Relaxed structures: ScFe2CP

In ScFe2CP, a fraction x of the Fe atoms was replaced by Ru. Every composition used one cell of 10 atoms with 4 of these sites, and the atoms and the lattice relaxed.

ScFe2CP (Cmcm), relaxed in PBEsol (VASP):
{"group": "Cmcm", "cell": {"a": 3.469, "b": 10.181, "c": 6.453}, "sites": [["C", "4a", 0, 0, 0], ["Fe", "8f", 0, 0.1668, 0.5562], ["P", "4c", 0, 0.2673, 0.25], ["Sc", "4c", 0, 0.4563, 0.75]]}

Sc2Fe3RuC2P2 (Cm), relaxed in PBEsol (VASP):
{"group": "Cm", "cell": {"a": 10.419, "b": 3.495, "c": 6.559, "beta": 90.99}, "sites": [["C", "2a", 0.0032, 0, 0.5001], ["C", "2a", 0.492, 0.5, 0.0024], ["Fe", "2a", 0.1687, 0, 0.5497], ["Fe", "2a", 0.3319, 0.5, 0.0598], ["Fe", "2a", 0.338, 0.5, 0.4455], ["P", "2a", 0.237, 0.5, 0.7387], ["P", "2a", 0.2708, 0, 0.2579], ["Ru", "2a", 0.164, 0, 0.9436], ["Sc", "2a", 0.0397, 0.5, 0.2567], ["Sc", "2a", 0.4546, 0, 0.7456]]}

ScFeRuCP (Cmc21), relaxed in PBEsol (VASP):
{"group": "Cmc2_1", "cell": {"a": 3.529, "b": 10.634, "c": 6.652}, "sites": [["C", "4a", 0, 0.0113, 0.5018], ["Fe", "4a", 0, 0.1706, 0.5526], ["P", "4a", 0, 0.2662, 0.247], ["Ru", "4a", 0, 0.1594, 0.9449], ["Sc", "4a", 0, 0.4579, 0.7537]]}

Sc2FeRu3C2P2 (Cm), relaxed in PBEsol (VASP):
{"group": "Cm", "cell": {"a": 10.923, "b": 3.539, "c": 6.738, "beta": 90.76}, "sites": [["C", "2a", 0.0078, 0, 0.501], ["C", "2a", 0.4967, 0.5, 0.0001], ["Fe", "2a", 0.165, 0, 0.5505], ["P", "2a", 0.2295, 0.5, 0.7407], ["P", "2a", 0.2608, 0, 0.2567], ["Ru", "2a", 0.1599, 0, 0.9422], ["Ru", "2a", 0.3331, 0.5, 0.0523], ["Ru", "2a", 0.3389, 0.5, 0.4523], ["Sc", "2a", 0.0429, 0.5, 0.258], ["Sc", "2a", 0.4653, 0, 0.7462]]}

ScRu2CP (Cmcm), relaxed in PBEsol (VASP):
{"group": "Cmcm", "cell": {"a": 3.552, "b": 11.201, "c": 6.81}, "sites": [["C", "4a", 0, 0, 0], ["P", "4c", 0, 0.2652, 0.25], ["Ru", "8f", 0, 0.1618, 0.5499], ["Sc", "4c", 0, 0.4652, 0.75]]}
